Relaxed structures: Ti2SiGe

Films of Ti2SiGe with (010) faces were cut to different thicknesses. Each has the bulk's composition, and bare surfaces. Indices refer to the conventional cell of the ordered crystal (P21/m). The in-plane lattice was held at the bulk's, and all atoms relaxed.

The (010) surface of Ti2SiGe (P21/m), 3.6 Å film, relaxed in PBEsol:
16
Lattice="13.4167 0 0 -0.9058 4.9393 0 0 0 14.8166" pbc="T T F"
Ge 4.086 3.742 6.057
Ge 7.692 2.852 6.301
Si 1.015 1.458 6.426
Ti 3.597 1.043 6.509
Ti 7.203 0.17 6.596
Si 11.192 2.028 6.593
Ti -0.268 3.808 6.862
Ti 9.878 4.273 6.85
Ti 5.626 2.635 7.966
Ti 2.355 3.1 7.955
Ti 9.207 1.798 8.221
Si 4.313 4.88 8.224
Ti 12.813 0.925 8.308
Si 1.979 0.51 8.391
Ge 7.812 4.055 8.516
Ge 11.418 3.165 8.759

The (010) surface of Ti2SiGe (P21/m), 5.4 Å film, relaxed in PBEsol:
24
Lattice="13.4167 0 0 -0.9058 4.9393 0 0 0 16.6332" pbc="T T F"
Ge 7.617 2.775 6.274
Ge 4.125 3.476 6.317
Si 1.118 1.453 6.407
Si 11.093 2.08 6.357
Ti 9.754 4.426 6.628
Ti 7.14 0.204 6.705
Ti 3.671 0.857 6.695
Ti -0.184 3.73 6.656
Si 1.874 0.281 8.317
Ti 12.717 1.108 8.317
Ti 9.254 1.789 8.317
Ti 5.736 2.43 8.317
Ti 2.269 3.01 8.317
Ge 11.373 3.497 8.317
Ge 7.903 4.187 8.317
Si 4.377 4.827 8.317
Ti 7.14 0.204 9.928
Ti 3.671 0.857 9.938
Ti -0.184 3.73 9.977
Ti 9.754 4.426 10.005
Si 1.118 1.453 10.227
Si 11.093 2.08 10.276
Ge 4.125 3.476 10.317
Ge 7.617 2.775 10.36

The (010) surface of Ti2SiGe (P21/m), 7.3 Å film, relaxed in PBEsol:
32
Lattice="13.4167 0 0 -0.9058 4.9393 0 0 0 18.4499" pbc="T T F"
Ge 7.69 2.875 6.285
Ge 4.128 3.563 6.305
Si 1.122 1.447 6.423
Si 11.127 2.213 6.414
Ti 7.171 0.253 6.666
Ti 3.672 0.909 6.685
Ti -0.169 3.774 6.699
Ti 9.813 4.518 6.668
Ti 5.772 2.503 8.188
Ti 2.27 3.044 8.218
Si 5.329 0.004 8.301
Si 1.907 0.311 8.343
Ti 12.739 1.21 8.294
Ti 9.306 1.869 8.27
Ge 7.929 4.31 8.341
Ge 11.4 3.616 8.405
Ge 4.104 3.291 10.045
Si 1.086 1.657 10.106
Si 11.081 1.964 10.148
Ge 7.575 2.598 10.109
Ti 7.104 0.099 10.18
Ti 3.671 0.759 10.156
Ti -0.182 3.864 10.231
Ti 9.732 4.405 10.262
Ti 12.738 1.06 11.765
Ti 9.239 1.716 11.784
Ti 5.691 2.389 11.782
Ti 2.256 3.133 11.751
Si 1.872 0.521 12.027
Si 4.378 4.694 12.036
Ge 11.376 3.344 12.145
Ge 7.814 4.032 12.164

The (010) surface of Ti2SiGe (P21/m), 9.1 Å film, relaxed in PBEsol:
40
Lattice="13.4167 0 0 -0.9058 4.9393 0 0 0 20.2665" pbc="T T F"
Ge 7.636 2.8 6.277
Ge 4.109 3.485 6.33
Si 1.127 1.462 6.422
Si 11.115 2.148 6.377
Ti 7.134 0.196 6.692
Ti 3.671 0.836 6.706
Ti -0.175 3.768 6.681
Ti 9.771 4.456 6.651
Ti 5.748 2.433 8.233
Si 1.891 0.306 8.337
Ti 12.728 1.17 8.282
Ti 9.288 1.825 8.254
Ti 2.251 3.036 8.262
Ge 7.898 4.25 8.327
Si 4.397 4.86 8.334
Ge 11.392 3.57 8.356
Ti 7.099 0.082 10.133
Ti 3.657 0.698 10.133
Si 1.066 1.637 10.133
Si 11.066 1.933 10.133
Ge 7.579 2.542 10.133
Ge 4.095 3.217 10.133
Ti -0.174 3.849 10.133
Ti 9.735 4.413 10.133
Si 1.891 0.306 11.93
Ge 11.392 3.57 11.91
Ge 7.898 4.25 11.94
Si 4.397 4.86 11.932
Ti 12.728 1.17 11.984
Ti 9.288 1.825 12.012
Ti 5.748 2.433 12.034
Ti 2.251 3.036 12.005
Ti 7.134 0.196 13.575
Ti 3.671 0.836 13.56
Ti -0.175 3.768 13.586
Ti 9.771 4.456 13.615
Si 1.127 1.462 13.845
Si 11.115 2.148 13.889
Ge 4.109 3.485 13.936
Ge 7.636 2.8 13.989
